Relaxed structures: La2NiCuGe2

In La2NiCuGe2, every Ni atom was replaced by Fe, Co or Pd. Each began in the structure of La2NiCuGe2, and the atoms and the lattice relaxed within its symmetry.

La2NiCuGe2 (P-6m2), relaxed in TM (VASP):
{"group": "P-6m2", "cell": {"a": 4.176, "c": 8.391}, "sites": [["Cu", "1d", "1/3", "2/3", 0.5], ["Ge", "1b", 0, 0, 0.5], ["Ge", "1c", "1/3", "2/3", 0], ["La", "2i", "2/3", "1/3", 0.2423], ["Ni", "1a", 0, 0, 0]]}

La2FeCuGe2 (P-6m2), spin-polarized, relaxed in r2SCAN (VASP):
{"group": "P-6m2", "cell": {"a": 4.321, "c": 8.204}, "sites": [["Cu", "1d", "1/3", "2/3", 0.5], ["Fe", "1a", 0, 0, 0], ["Ge", "1b", 0, 0, 0.5], ["Ge", "1c", "1/3", "2/3", 0], ["La", "2i", "2/3", "1/3", 0.2519]]}

La2CoCuGe2 (P-6m2), relaxed in r2SCAN (VASP):
{"group": "P-6m2", "cell": {"a": 4.144, "c": 8.682}, "sites": [["Co", "1a", 0, 0, 0], ["Cu", "1d", "1/3", "2/3", 0.5], ["Ge", "1b", 0, 0, 0.5], ["Ge", "1c", "1/3", "2/3", 0], ["La", "2i", "2/3", "1/3", 0.2418]]}

La2PdCuGe2 (P-6m2), relaxed in PBEsol (VASP):
{"group": "P-6m2", "cell": {"a": 4.284, "c": 8.255}, "sites": [["Cu", "1d", "1/3", "2/3", 0.5], ["Ge", "1b", 0, 0, 0.5], ["Ge", "1c", "1/3", "2/3", 0], ["La", "2i", "2/3", "1/3", 0.2494], ["Pd", "1a", 0, 0, 0]]}

La2PdCuGe2 (P-6m2), relaxed in TM (VASP):
{"group": "P-6m2", "cell": {"a": 4.3, "c": 8.235}, "sites": [["Cu", "1d", "1/3", "2/3", 0.5], ["Ge", "1b", 0, 0, 0.5], ["Ge", "1c", "1/3", "2/3", 0], ["La", "2i", "2/3", "1/3", 0.2502], ["Pd", "1a", 0, 0, 0]]}

La2PdCuGe2 (P-6m2), held on the lattice of La2NiCuGe2, relaxed in PBEsol (VASP):
{"group": "P-6m2", "cell": {"a": 4.161, "c": 8.392}, "sites": [["Cu", "1d", "1/3", "2/3", 0.5], ["Ge", "1b", 0, 0, 0.5], ["Ge", "1c", "1/3", "2/3", 0], ["La", "2i", "2/3", "1/3", 0.2499], ["Pd", "1a", 0, 0, 0]]}
